Computed properties of HfRu2Cu (P4/mmm)

This crystal was derived from HfRh2Cu (P4/mmm) by replacing Rh by Ru.

How was it computed?
We optimised the atoms and lattice with plane-wave r2SCAN in VASP, keeping the symmetry. We then ran the hybrid HSE06 (VASP) and RPA@r2SCAN (VASP) on the result. For comparison we relaxed it with LAK (VASP).

Computing times, on virtual CPUs of a shared Intel Xeon server
Method | k-points | One run
r2SCAN (VASP) | 9×9×10 | 3.9 min on 1 CPU
LAK (VASP) | 9×9×10 | 2.8 min on 2 CPUs
mBEEF (VASP) | 9×9×10 | 3.1 min on 2 CPUs
HSE06 (VASP) | 8×8×8 | 14 min on 16 CPUs
RPA@r2SCAN (VASP) | n/a | 78 min on 16 CPUs
One run is the wall time to compute the 4-atom cell from scratch, at fixed geometry with those k-points, plus any analysis of its bands, orbitals and charges, which differs between methods. HSE06 (VASP) takes its exact exchange from every second k-point along each axis. The RPA's time for a cell covers about twenty starts of its program, on the primitive cell and several k-meshes, which count as one run.

The RPA's numerical error is about 5 meV per atom in a crystal with a clear gap and 15 in one without, or at times three times that, so it doesn't resolve smaller differences. The Fermi velocity is from interpolated bands, which at times puts it 10 to 20% too low. HSE06 tends to make a metal's bands too wide and its moments too large, so a GGA is often nearer to measurement. The density of states is a broadened average over interpolated bands, and can be 20% or more from the value at the Fermi level itself.

Where are the atoms?
The crystal is tetragonal (P4/mmm). Its primitive cell in extended XYZ format, in Å:
4
Lattice="3.9226 0 0 0 3.9226 0 0 0 3.7856" pbc="T T T"
Cu 1.961 1.961 0
Ru 0 1.961 1.893
Ru 1.961 0 1.893
Hf 0 0 0

What does the calculation predict?
Property | Method and value
Formation energy (eV/atom) | r2SCAN gives −0.241, RPA@r2SCAN gives −0.204, LAK gives −0.241
Volume per atom (Å³) | r2SCAN gives 14.56, LAK gives 15.23
Bulk modulus (GPa) | r2SCAN gives 221
Density of states at E_F (states/eV per atom) | r2SCAN gives 1.06, HSE06 gives 0.62, LAK gives 1.03
Shear modulus (GPa) | r2SCAN gives 89
Debye temperature from elasticity (K) | r2SCAN gives 362
Mean Fermi velocity (10⁵ m/s) | r2SCAN gives 3.6, HSE06 gives 7.0, LAK gives 3.7

It has no band gap in r2SCAN, and the states at the Fermi level are mainly Ru d. It has none in HSE06 either. The hybrid HSE12s in the program VASP has no result, as it failed a test of convergence. The machine-learned potential PET-MAD-S 1.6 has no result, as it relaxes the crystal to another structure.